Computed properties of Mg2LaY2 (Cmcm)

The starting structure is a calculated one from the Alexandria database (agm005855957).

r2SCAN: meta-GGA DFT (our DFT code), gave the structure
HSE06: hybrid DFT (our DFT code), at the r2SCAN geometry
PBEsol: plane-wave DFT (our DFT code), relaxed for itself
PET-OMat-S: machine-learned potential, relaxed for itself

Computing times, on virtual CPUs of a shared Intel Xeon server
Method | k-points | One run
r2SCAN (our DFT code) | 8×6×8 | 2 min on 2 CPUs
r2SCAN (VASP) | 8×6×8 | not given
PBEsol (our DFT code) | 8×6×8 | 78 s on 2 CPUs
r2SCAN+SOC (our DFT code) | 8×6×8 | 3.4 min on 4 CPUs
mBEEF (VASP) | 8×6×8 | not given
HSE06 (our DFT code) | 8×6×8 | 2 min on 16 CPUs
HSE12s (our DFT code) | 8×6×8 | 1.7 min on 16 CPUs
PET-OMat-S | n/a | under 1 s on 1 CPU
One run is the wall time to compute the 10-atom cell from scratch, at fixed geometry with those k-points, plus any analysis of its bands, orbitals and charges, which differs between methods.

HSE06 tends to make a metal's bands too wide and its moments too large, so a GGA is often nearer to measurement. The density of states is a broadened average over interpolated bands, and can be 20% or more from the value at the Fermi level itself.

Formation energy (eV/atom): r2SCAN gives −0.085, PBEsol gives −0.065, PET-OMat-S gives −0.075
Volume per atom (Å³): r2SCAN gives 30.25, PBEsol gives 28.68, PET-OMat-S gives 29.93
Bulk modulus (GPa): PBEsol gives 40
Density of states at E_F (states/eV per atom): r2SCAN gives 1.17, HSE06 gives 1.01, PBEsol gives 1.17
Shear modulus (GPa): PBEsol gives 21
Debye temperature from elasticity (K): PBEsol gives 242
Highest phonon at Γ (cm⁻¹): PBEsol gives 220, PET-OMat-S gives 209

It has no band gap in r2SCAN, and the states at the Fermi level are mainly Y d and La d. It has none in HSE06 or HSE12s either.

At 0 K, PBEsol finds no imaginary vibration at the zone centre, though PET-OMat-S finds almost no stiffness against one strain.

The crystal is orthorhombic (Cmcm). Its primitive cell in fractional coordinates:
a, b, c = 3.837, 5.58, 14.257 Å; α, β, γ = 90°, 82.27°, 90°
Mg 0.3595 0.75 0.281
Mg 0.6405 0.25 0.719
Mg 0.5486 0.75 0.9028
Mg 0.4514 0.25 0.0972
Y 0.7641 0.75 0.4717
Y 0.2359 0.25 0.5283
Y 0.9533 0.75 0.0934
Y 0.0467 0.25 0.9066
La 0.149 0.75 0.702
La 0.851 0.25 0.298